Relaxed structures: Ba2SrV2O8

In Ba2SrV2O8, every V atom was replaced by P or Ta. Each began in the structure of Ba2SrV2O8, and the atoms and the lattice relaxed within its symmetry.

Ba2SrV2O8 (R-3m), relaxed in PBEsol (VASP):
{"group": "R-3m", "cell": {"a": 5.697, "c": 20.898}, "sites": [["Ba", "6c", 0, 0, 0.2032], ["O", "6c", 0, 0, 0.3231], ["O", "18h", 0.0043, 0.5022, 0.2354], ["Sr", "3a", 0, 0, 0], ["V", "6c", 0, 0, 0.404]]}

Ba2SrP2O8 (R-3m), relaxed in HSE06 (VASP):
{"group": "R-3m", "cell": {"a": 5.557, "c": 20.746}, "sites": [["Ba", "6c", 0, 0, 0.208], ["O", "6c", 0, 0, 0.3302], ["O", "18h", 0.0307, 0.5154, 0.238], ["P", "6c", 0, 0, 0.4035], ["Sr", "3a", 0, 0, 0]]}

Ba2SrP2O8 (R-3m), relaxed in r2SCAN (VASP):
{"group": "R-3m", "cell": {"a": 5.546, "c": 20.732}, "sites": [["Ba", "6c", 0, 0, 0.207], ["O", "6c", 0, 0, 0.33], ["O", "18h", 0.0295, 0.5148, 0.2378], ["P", "6c", 0, 0, 0.4036], ["Sr", "3a", 0, 0, 0]]}

Ba2SrTa2O8 (R-3m), relaxed in PBEsol (VASP):
{"group": "R-3m", "cell": {"a": 6.004, "c": 20.882}, "sites": [["Ba", "6c", 0, 0, 0.1963], ["O", "6c", 0, 0, 0.3147], ["O", "18h", 0.0059, 0.5029, 0.7644], ["Sr", "3a", 0, 0, 0], ["Ta", "6c", 0, 0, 0.4025]]}

Ba2SrTa2O8 (R-3m), relaxed in r2SCAN (VASP):
{"group": "R-3m", "cell": {"a": 6.048, "c": 21.039}, "sites": [["Ba", "6c", 0, 0, 0.1964], ["O", "6c", 0, 0, 0.3151], ["O", "18h", 0.0033, 0.5016, 0.764], ["Sr", "3a", 0, 0, 0], ["Ta", "6c", 0, 0, 0.4022]]}

Ba2SrTa2O8 (R-3m), held on the lattice of Ba2SrV2O8, relaxed in HSE06 (VASP):
{"group": "R-3m", "cell": {"a": 5.766, "c": 20.951}, "sites": [["Ba", "6c", 0, 0, 0.1975], ["O", "6c", 0, 0, 0.3145], ["O", "18h", 0.0116, 0.5058, 0.7649], ["Sr", "3a", 0, 0, 0], ["Ta", "6c", 0, 0, 0.4016]]}

Ba2SrTa2O8 (R-3m), held on the lattice of Ba2SrV2O8, relaxed in PBEsol (VASP):
{"group": "R-3m", "cell": {"a": 5.697, "c": 20.897}, "sites": [["Ba", "6c", 0, 0, 0.1979], ["O", "6c", 0, 0, 0.314], ["O", "18h", 0.0162, 0.5081, 0.7654], ["Sr", "3a", 0, 0, 0], ["Ta", "6c", 0, 0, 0.4017]]}

Ba2SrTa2O8 (R-3m), held on the lattice of Ba2SrV2O8, relaxed in r2SCAN (VASP):
{"group": "R-3m", "cell": {"a": 5.747, "c": 21.059}, "sites": [["Ba", "6c", 0, 0, 0.1979], ["O", "6c", 0, 0, 0.3145], ["O", "18h", 0.0133, 0.5067, 0.765], ["Sr", "3a", 0, 0, 0], ["Ta", "6c", 0, 0, 0.4015]]}
